Monoclinic La4SiGe3 from first principles

La4SiGe3 was modelled from SrGe (Cmcm) by replacing 25% of the Ge by Si in an ordered pattern, then replacing Sr by La.

How was it computed?
r2SCAN: meta-GGA DFT, gave the structure
HSE06: hybrid DFT, relaxed for itself
PBEsol: plane-wave DFT, relaxed for itself

Computing times, on virtual CPUs of a shared AMD EPYC server
Method | k-points | One run
r2SCAN | 7×7×7 | 2.3 min on 2 CPUs
PBEsol | 7×7×7 | 2.2 min on 1 CPU
r2SCAN+D3(BJ)+SOC | 7×7×7 | 3.8 min on 4 CPUs
HSE06 | 6×6×6 | 3 min on 6 CPUs
One run is the wall time to compute the 8-atom cell from scratch, at fixed geometry with those k-points, plus any analysis of its bands, orbitals and charges, which differs between methods.

HSE06 tends to make a metal's bands too wide and its moments too large, so a GGA is often nearer to measurement. The density of states is a broadened average over interpolated bands, and can be 20% or more from the value at the Fermi level itself.

Where are the atoms?
The crystal is monoclinic (Cm). Its primitive cell in JSON:
{"lattice_angstrom": [[2.3143, -5.6629, 0.0], [4.6267, -0.0008, 4.0915], [-4.6267, 0.0008, 4.0915]], "species": ["Si", "Ge", "Ge", "Ge", "La", "La", "La", "La"], "fractional": [[0.1445, 0.3382, 0.9118], [0.1574, 0.8362, 0.4138], [0.8497, 0.6567, 0.0816], [0.8497, 0.1684, 0.5933], [0.7192, 0.1929, 0.0571], [0.7251, 0.6963, 0.5537], [0.2772, 0.8056, 0.9445], [0.2772, 0.3055, 0.4444]]}

What does the calculation predict?
Method | Formation energy (eV/atom) | Volume per atom (Å³) | Bulk modulus (GPa) | Density of states at E_F (states/eV per atom)
r2SCAN | −0.890 | 26.80 | 67 | 0.80
HSE06 | −0.915 | 26.61 | n/a | 0.63
PBEsol | −0.839 | 25.66 | 69 | 0.88

It has no band gap in r2SCAN, and the states at the Fermi level are mainly La d. It has none in HSE06 either.

What is known of its stability?
At 0 K, PBEsol finds no imaginary vibration at the zone centre.